Mo5WH6 (P-62m)

This crystal was modelled from WH (P63/mmc) by replacing 83.3% of the W by Mo in an ordered pattern.

Our DFT code relaxed the cell in r2SCAN, with our DFT code's soft PAW datasets, plane waves to 500 eV, Gaussian smearing of 0.1 eV. A copy was also relaxed with the hybrid HSE06 (our DFT code) and PBEsol (our DFT code).

Computing times, on virtual CPUs of a shared AMD EPYC server
Method | k-points | One run
r2SCAN (our DFT code) | 7×7×7 | 25 s on 1 CPU
PBEsol (our DFT code) | 7×7×7 | 20 s on 1 CPU
r2SCAN-L (VASP) | 7×7×7 | not given
r2SCAN+SOC (our DFT code) | 7×7×7 | 66 s on 1 CPU
HSE06 (our DFT code) | 7×7×7 | 56 s on 4 CPUs
RPA@r2SCAN (VASP) | n/a | not given
One run is the wall time to compute the 12-atom cell from scratch, at fixed geometry with those k-points, plus any analysis of its bands, orbitals and charges, which differs between methods. The RPA's time for a cell covers about twenty starts of its program, on the primitive cell and several k-meshes, which count as one run.

HSE06 tends to make a metal's bands too wide and its moments too large, so a GGA is often nearer to measurement. The density of states is a broadened average over interpolated bands, and can be 20% or more from the value at the Fermi level itself.

The crystal is hexagonal (P-62m). Its primitive cell in extended XYZ format, in Å:
12
Lattice="0 0 -4.7483 4.3683 -2.522 0 0 -5.0441 0" pbc="T T T"
H 0 -5.041 -0.001
H 1.454 -2.523 -0.001
H 2.915 -5.045 -0.001
H 0 -5.041 -2.373
H 1.454 -2.523 -2.373
H 2.915 -5.045 -2.373
Mo 1.458 -4.205 -3.561
Mo 2.91 -1.683 -3.561
Mo 0 -1.679 -3.561
Mo 1.456 -0.841 -1.187
Mo 2.912 -3.363 -1.187
W 0 -3.363 -1.187

At 0 K, r2SCAN finds no imaginary vibration at the zone centre. In r2SCAN it is unstable against its elements. The RPA's numerical error is about 5 meV per atom in a crystal with a clear gap and 15 in one without, or at times three times that, so it doesn't resolve smaller differences. Between two structures, the frozen 4f shell of W can add up to 5 meV per atom for each 1% by which their volumes differ. In RPA@r2SCAN (VASP), at the r2SCAN geometry, this crystal's formation energy from the elements is 0.078 eV/atom, and its energy of mixing from WH and MoH in the P63/mmc structure is 9.6 meV/atom.

Property | r2SCAN | HSE06 | PBEsol
Formation energy (eV/atom) | 0.038 | 0.048 | −0.085
Volume per atom (Å³) | 8.72 | 8.58 | 8.60
Bulk modulus (GPa) | n/a | 297 | 285
Density of states within 0.4 eV of E_F (states/eV per atom) | 0.44 | 0.34 | 0.46
Shear modulus (GPa) | n/a | 161 | 161
Debye temperature from elasticity (K) | n/a | 625 | 625

It has no band gap in r2SCAN, and the states at the Fermi level are mainly Mo d. It has none in HSE06 either. The machine-learned potential MACE-MPA-0 disagrees on the shear modulus, giving 118 GPa.